Computed properties of Nb2Co8NiTi (P3m1)

This crystal was derived from Nb2Co8NiAl (P3m1; itself made from NbCo4Al by substitution) by replacing Al by Ti.

PBEsol: plane-wave DFT (VASP), gave the structure
SevenNet-0: machine-learned potential, relaxed for itself

Computing times, on virtual CPUs of a shared Intel Xeon server
Method | k-points | One run
PBEsol (VASP) | 7×7×4 | not given
r2SCAN (VASP) | 7×7×4 | not given
SevenNet-0 | n/a | under 1 s on 1 CPU
PBEsol+DMFT (w2dynamics) | 10×10×6 | 34 min on 16 CPUs
One run is the wall time to compute the 12-atom cell from scratch, at fixed geometry with those k-points, plus any analysis of its bands, orbitals and charges, which differs between methods. DMFT's k-points and times are for primitive cells, which can have fewer atoms, and one run covers its bands and all the iterations of its loop.

The density of states is a broadened average over interpolated bands, and can be 20% or more from the value at the Fermi level itself. The spins were started parallel, and another order may lie lower.

The crystal is trigonal (P3m1). Its primitive cell in POSCAR format:
Nb2Co8NiTi
1.0
4.624 0 0
-2.312 4.0045 0
0 0 7.5292
Ti Co Ni Nb
1 8 1 2
Direct
0.6667 0.3333 0.5447
0.3333 0.6667 0.4991
0.3333 0.6667 0.9947
0.9968 0.4984 0.2515
0.5016 0.4984 0.2515
0.5016 0.0032 0.2515
0.674 0.837 0.7461
0.163 0.837 0.7461
0.163 0.326 0.7461
0 0 0.4492
0.6667 0.3333 0.923
0 0 0.0966

Property | PBEsol | SevenNet-0
Formation energy (eV/atom) | −0.200 | −0.169
Spin moment per atom (μB) | 0.12 | n/a
Volume per atom (Å³) | 11.62 | 12.28
Bulk modulus (GPa) | n/a | 194
Density of states within 0.4 eV of E_F (states/eV per atom) | 1.36 | n/a

It has no band gap in PBEsol, and the states at the Fermi level are mainly Co d. PBEsol in the program GPAW has no result, as it didn't converge within the allowed steps. Dynamical mean-field theory (PBEsol+DMFT in w2dynamics; U = 7.3 eV and J = 0.88 eV on Co d; U = 3 eV and J = 0.48 eV on Nb d; U = 8.5 eV and J = 0.93 eV on Ni d; U = 3.7 eV and J = 0.57 eV on Ti d) describes the paramagnet at 600 K. Such results depend on U and J. The paramagnet is a Fermi liquid. It has a mass enhancement of 1.5 and no large unscreened d moment.

At 0 K, SevenNet-0 finds no imaginary vibration in a supercell of 48 atoms.